Relaxed structures: In6GaP7

One point defect at a time was put into In6GaP7: In vacancy (site 2 of 3); In vacancy (site 3 of 3); Ga-on-In antisite (site 3 of 3). The perfect cell has 28 atoms. Its lattice was held, and the atoms relaxed.

A neutral In vacancy (site 2 of 3) in In6GaP7 (P1), 28-atom cell, spin-polarized, relaxed in r2SCAN:
27
Lattice="-6.5249 2.9206 0.0018 6.5251 8.7624 -0.0021 -5.2174 -2.9206 -9.141" pbc="T T T"
P -5.114 -2.088 -8.959
In -7.214 2.137 -8.51
In -0.535 5.093 -8.488
P -2.609 6.456 -7.881
P -2.785 0.486 -7.818
In -4.585 5.008 -7.144
P -0.011 3.598 -6.456
P -6.586 0.797 -6.411
In -1.993 2.01 -5.926
In -1.927 7.889 -5.902
P -3.998 3.444 -5.2
P 2.536 6.276 -5.108
Ga -5.854 2.094 -4.564
Ga 0.621 4.953 -4.597
P -1.199 0.541 -3.961
P -1.199 6.359 -3.979
In -3.257 4.987 -3.301
In 3.255 7.945 -3.297
P 1.308 3.624 -2.733
P 1.297 9.494 -2.718
In -0.622 7.939 -2.04
In -0.584 2.046 -1.944
P -2.578 3.529 -1.328
P 3.941 6.483 -1.298
In -4.632 2.171 -0.65
In 1.964 4.966 -0.631
P 0.004 6.507 -0.026

A neutral In vacancy (site 2 of 3) in In6GaP7 (P1), 28-atom cell, spin-polarized, relaxed in PBEsol (doubtful):
27
Lattice="-6.4935 2.9066 0.0015 6.4949 8.723 -0.0031 -5.1927 -2.9068 -9.0985" pbc="T T T"
P -5.231 3.542 -9.088
P -5.039 -2.051 -8.881
In -0.526 5.094 -8.434
In -7.183 2.05 -8.326
P -2.583 6.463 -7.801
P -2.893 0.353 -7.718
In -4.551 4.992 -7.1
P -6.286 0.584 -6.434
P -0.022 3.581 -6.411
In -2.009 1.972 -5.891
In -1.921 8.011 -5.86
P 2.427 6.474 -5.39
P -3.991 3.422 -5.154
Ga -5.868 2.026 -4.603
Ga 0.685 5.026 -4.612
P -1.204 6.375 -3.986
P -1.205 0.504 -3.925
In 3.19 7.847 -3.356
In -3.224 4.984 -3.275
P 1.314 3.645 -2.726
P 1.277 9.442 -2.706
In -0.634 7.896 -2.004
In -0.563 2.054 -1.947
P -2.545 3.525 -1.295
P 3.888 6.458 -1.29
In -4.588 2.142 -0.655
In 1.953 4.909 -0.556

A neutral In vacancy (site 3 of 3) in In6GaP7 (P1), 28-atom cell, relaxed in r2SCAN:
27
Lattice="-6.5249 2.9206 0.0018 6.5251 8.7624 -0.0021 -5.2174 -2.9206 -9.141" pbc="T T T"
P -5.22 -2.251 -9.135
In -7.158 2.013 -8.364
In -0.686 5.072 -8.424
P -2.65 0.596 -7.823
P -2.585 6.59 -7.664
In -4.55 5.062 -7.142
In -4.619 -0.883 -7.04
P 0.011 3.626 -6.415
P -6.605 0.578 -6.305
In -1.949 2.071 -5.855
P -4.015 3.451 -5.196
P 2.636 6.237 -5.247
Ga -5.879 2.048 -4.581
Ga 0.674 5.07 -4.607
P -1.206 6.499 -4.172
P -1.213 0.507 -3.958
In -3.212 5.082 -3.357
In 3.242 7.849 -3.357
P 1.285 3.644 -2.752
P 1.316 9.457 -2.708
In -0.66 7.926 -2.095
In -0.629 2.09 -2.023
P -2.589 3.587 -1.325
P 3.916 6.483 -1.294
In 1.937 5.002 -0.673
In -4.557 2.082 -0.612
P -0.028 6.502 -0.01

A neutral In vacancy (site 3 of 3) in In6GaP7 (P1), 28-atom cell, relaxed in PBEsol:
27
Lattice="-6.4935 2.9066 0.0015 6.4949 8.723 -0.0031 -5.1927 -2.9068 -9.0985" pbc="T T T"
P -5.195 -2.242 -9.089
In -0.704 5.067 -8.381
In -7.12 1.978 -8.301
P -2.64 0.582 -7.782
P -2.548 6.622 -7.553
In -4.509 5.056 -7.124
In -4.602 -0.885 -6.99
P 0.013 3.616 -6.391
P -6.627 0.508 -6.239
In -1.934 2.062 -5.828
P 2.683 6.161 -5.25
P -3.998 3.437 -5.181
Ga -5.852 2.02 -4.562
Ga 0.672 5.079 -4.598
P -1.215 6.533 -4.231
P -1.209 0.497 -3.938
In -3.185 5.082 -3.361
In 3.22 7.797 -3.36
P 1.274 3.639 -2.751
P 1.314 9.402 -2.685
In -0.665 7.876 -2.091
In -0.624 2.083 -2.015
P -2.577 3.582 -1.326
P 3.895 6.457 -1.287
In 1.927 4.975 -0.667
In -4.526 2.065 -0.595
P -0.036 6.465 -0.003

A neutral Ga-on-In antisite (site 3 of 3) in In6GaP7 (P1), 28-atom cell, relaxed in r2SCAN:
28
Lattice="-6.5249 2.9206 0.0018 6.5251 8.7624 -0.0021 -5.2174 -2.9206 -9.141" pbc="T T T"
P -5.233 3.593 -9.131
In -7.168 2.063 -8.424
In -0.642 5.048 -8.443
P -2.641 0.616 -7.829
P -2.579 6.562 -7.729
In -4.595 -0.867 -7.096
In -4.566 5.037 -7.118
P -6.599 0.599 -6.368
P 0.014 3.628 -6.417
In -1.953 2.076 -5.854
Ga -1.942 7.913 -5.848
P -4.032 3.425 -5.189
P 2.634 6.285 -5.214
Ga -5.895 2.039 -4.563
Ga 0.672 5.03 -4.606
P -1.223 6.448 -4.075
P -1.207 0.517 -3.964
In -3.265 5.032 -3.335
In 3.266 7.89 -3.306
P 1.283 3.652 -2.747
P 1.305 9.445 -2.711
In -0.628 2.099 -2.033
In -0.654 7.928 -2.035
P -2.589 3.581 -1.329
P 3.918 6.482 -1.28
In -4.559 2.101 -0.657
In 1.929 5.013 -0.673
P 0.005 0.675 -0.011

A neutral Ga-on-In antisite (site 3 of 3) in In6GaP7 (P1), 28-atom cell, relaxed in PBEsol:
28
Lattice="-6.4935 2.9066 0.0015 6.4949 8.723 -0.0031 -5.1927 -2.9068 -9.0985" pbc="T T T"
P -5.208 3.578 -9.089
In -7.132 2.053 -8.385
In -0.638 5.025 -8.406
P -2.627 0.613 -7.793
P -2.566 6.531 -7.696
In -4.573 -0.863 -7.062
In -4.542 5.015 -7.087
P 0.014 3.612 -6.389
P -6.566 0.597 -6.34
In -1.943 2.068 -5.828
Ga -1.932 7.879 -5.823
P -4.01 3.411 -5.166
P 2.623 6.259 -5.19
Ga 0.668 5.009 -4.584
Ga -5.866 2.03 -4.543
P -1.219 6.418 -4.056
P -1.204 0.516 -3.945
In -3.248 5.01 -3.319
In 3.25 7.855 -3.291
P 1.278 3.634 -2.733
P 1.3 9.401 -2.697
In -0.626 2.09 -2.024
In -0.651 7.891 -2.027
P -2.576 3.565 -1.323
P 3.9 6.452 -1.275
In -4.537 2.09 -0.654
In 1.92 4.989 -0.67
P 0.006 0.672 -0.012
